Relaxed structures: ScPtPdZn

Superlattices of ScPtPdZn and ScPtPdCd were built with (001) interfaces. Each has n planes of Zn and then n of Cd, and n was varied. Each stands free: its atoms and lattice relaxed, so the two kinds of layer share one in-plane lattice. The two pure crystals are given unstrained, in the same structure.

ScPtPdZn (I-4m2), relaxed in PBEsol (VASP):
{"group": "I-4m2", "cell": {"a": 4.082, "c": 7.353}, "sites": [["Pd", "2d", 0, 0.5, 0.75], ["Pt", "2c", 0, 0.5, 0.25], ["Sc", "2a", 0, 0, 0], ["Zn", "2b", 0, 0, 0.5]]}

ScPtPdZn (I-4m2), relaxed in BEEF-vdW (VASP):
{"group": "I-4m2", "cell": {"a": 4.193, "c": 7.42}, "sites": [["Pd", "2d", 0, 0.5, 0.75], ["Pt", "2c", 0, 0.5, 0.25], ["Sc", "2a", 0, 0, 0], ["Zn", "2b", 0, 0, 0.5]]}

Sc2Pt2Pd2ZnCd (P-4m2), 1 + 1 superlattice, relaxed in PBEsol (VASP):
{"group": "P-4m2", "cell": {"a": 4.131, "c": 7.49}, "sites": [["Cd", "1b", 0.5, 0.5, 0], ["Pd", "2g", 0, 0.5, 0.7404], ["Pt", "2g", 0, 0.5, 0.2607], ["Sc", "1a", 0, 0, 0], ["Sc", "1c", 0.5, 0.5, 0.5], ["Zn", "1d", 0, 0, 0.5]]}

Sc2Pt2Pd2ZnCd (P-4m2), 2 + 2 superlattice, relaxed in r2SCAN (VASP):
{"group": "P-4m2", "cell": {"a": 4.202, "c": 14.859}, "sites": [["Cd", "2g", 0, 0.5, 0.8704], ["Pd", "1a", 0, 0, 0], ["Pd", "1d", 0, 0, 0.5], ["Pd", "2f", 0.5, 0.5, 0.2595], ["Pt", "1b", 0.5, 0.5, 0], ["Pt", "1c", 0.5, 0.5, 0.5], ["Pt", "2e", 0, 0, 0.2599], ["Sc", "2g", 0, 0.5, 0.1291], ["Sc", "2g", 0, 0.5, 0.6206], ["Zn", "2g", 0, 0.5, 0.3795]]}

Sc2Pt2Pd2ZnCd (P-4m2), 2 + 2 superlattice, relaxed in PBEsol (VASP):
{"group": "P-4m2", "cell": {"a": 4.139, "c": 14.919}, "sites": [["Cd", "2g", 0, 0.5, 0.8706], ["Pd", "1a", 0, 0, 0], ["Pd", "1d", 0, 0, 0.5], ["Pd", "2f", 0.5, 0.5, 0.2591], ["Pt", "1b", 0.5, 0.5, 0], ["Pt", "1c", 0.5, 0.5, 0.5], ["Pt", "2e", 0, 0, 0.2594], ["Sc", "2g", 0, 0.5, 0.1287], ["Sc", "2g", 0, 0.5, 0.6209], ["Zn", "2g", 0, 0.5, 0.3792]]}

Sc2Pt2Pd2ZnCd (P-4m2), 2 + 2 superlattice, relaxed in BEEF-vdW (VASP):
{"group": "P-4m2", "cell": {"a": 4.289, "c": 14.857}, "sites": [["Cd", "2g", 0, 0.5, 0.8702], ["Pd", "1a", 0, 0, 0], ["Pd", "1d", 0, 0, 0.5], ["Pd", "2f", 0.5, 0.5, 0.2598], ["Pt", "1b", 0.5, 0.5, 0], ["Pt", "1c", 0.5, 0.5, 0.5], ["Pt", "2e", 0, 0, 0.2604], ["Sc", "2g", 0, 0.5, 0.1291], ["Sc", "2g", 0, 0.5, 0.6203], ["Zn", "2g", 0, 0.5, 0.3794]]}

ScPtPdCd (I-4m2), relaxed in PBEsol (VASP):
{"group": "I-4m2", "cell": {"a": 4.198, "c": 7.562}, "sites": [["Cd", "2b", 0, 0, 0.5], ["Pd", "2d", 0, 0.5, 0.75], ["Pt", "2c", 0, 0.5, 0.25], ["Sc", "2a", 0, 0, 0]]}
